Relaxed structures: Ti3Al5

Biaxial strain was applied to Ti3Al5 in the (010) plane. Positive strain is tensile. The atoms and the rest of the lattice relaxed, so that the only stress is the imposed one.

Ti3Al5 (Pmmm), +1% biaxial strain in the (010) plane, relaxed in PBEsol (Quantum ESPRESSO):
{"group": "Pmmm", "cell": {"a": 3.921, "b": 3.967, "c": 8.136}, "sites": [["Al", "1a", 0, 0, 0], ["Al", "1c", 0, 0, 0.5], ["Al", "1h", 0.5, 0.5, 0.5], ["Al", "2s", 0.5, 0, 0.2414], ["Ti", "1f", 0.5, 0.5, 0], ["Ti", "2r", 0, 0.5, 0.2651]]}

Ti3Al5 (Pmmm), +2% biaxial strain in the (010) plane, relaxed in PBEsol (Quantum ESPRESSO):
{"group": "Pmmm", "cell": {"a": 3.938, "b": 3.96, "c": 8.216}, "sites": [["Al", "1a", 0, 0, 0], ["Al", "1c", 0, 0, 0.5], ["Al", "1h", 0.5, 0.5, 0.5], ["Al", "2r", 0, 0.5, 0.2411], ["Ti", "1f", 0.5, 0.5, 0], ["Ti", "2s", 0.5, 0, 0.2653]]}

Ti3Al5 (Pmmm), +3% biaxial strain in the (010) plane, relaxed in PBEsol (Quantum ESPRESSO):
{"group": "Pmmm", "cell": {"a": 3.907, "b": 3.998, "c": 8.297}, "sites": [["Al", "1a", 0, 0, 0], ["Al", "1c", 0, 0, 0.5], ["Al", "1h", 0.5, 0.5, 0.5], ["Al", "2r", 0, 0.5, 0.2409], ["Ti", "1f", 0.5, 0.5, 0], ["Ti", "2s", 0.5, 0, 0.2654]]}

Ti3Al5 (Pmmm), +3% biaxial strain in the (010) plane, other dimensions held, relaxed in PBEsol (Quantum ESPRESSO):
{"group": "Pmmm", "cell": {"a": 3.998, "b": 3.998, "c": 8.297}, "sites": [["Al", "1a", 0, 0, 0], ["Al", "1c", 0, 0, 0.5], ["Al", "1h", 0.5, 0.5, 0.5], ["Al", "2r", 0, 0.5, 0.2401], ["Ti", "1f", 0.5, 0.5, 0], ["Ti", "2s", 0.5, 0, 0.2655]]}
